Crystal record: Pt3Cu4 (R3m)

The starting structure is that of Cu (Fm-3m), with 3/7 of the Cu replaced by Pt in one ordered arrangement.

We optimised the atoms and lattice with plane-wave r2SCAN in VASP, keeping the symmetry. For comparison we relaxed it with the machine-learned potential PET-OMAD-S.

Computing times, on virtual CPUs of a shared AMD EPYC server
Method | k-points | One run
r2SCAN (VASP) | 14×14×14 | 4.7 min on 16 CPUs
PET-OMAD-S | n/a | under 1 s on 1 CPU
One run is the wall time to compute the 7-atom cell from scratch, at fixed geometry with those k-points, plus any analysis of its bands, orbitals and charges, which differs between methods.

The density of states is a broadened average over interpolated bands, and can be 20% or more from the value at the Fermi level itself.

{"space_group": "R3m (No. 160, hexagonal axes)", "abc_angstrom": [2.697, 2.697, 44.713], "angles": [90, 90, 120], "sites": [["Cu", "3a", 0, 0, 0.0008], ["Cu", "3a", 0, 0, 0.7113], ["Cu", "3a", 0, 0, 0.1407], ["Cu", "3a", 0, 0, 0.2903], ["Pt", "3a", 0, 0, 0.426], ["Pt", "3a", 0, 0, 0.8548], ["Pt", "3a", 0, 0, 0.5761]]}

Property | r2SCAN | PET-OMAD-S
Formation energy (eV/atom) | −0.096 | −0.076
Volume per atom (Å³) | 13.42 | 13.18
Bulk modulus (GPa) | n/a | 199
Density of states at E_F (states/eV per atom) | 0.46 | n/a

It has no band gap in r2SCAN, and the states at the Fermi level are mainly Pt d and Cu d.

At 0 K, PET-OMAD-S finds no imaginary vibration at the zone centre.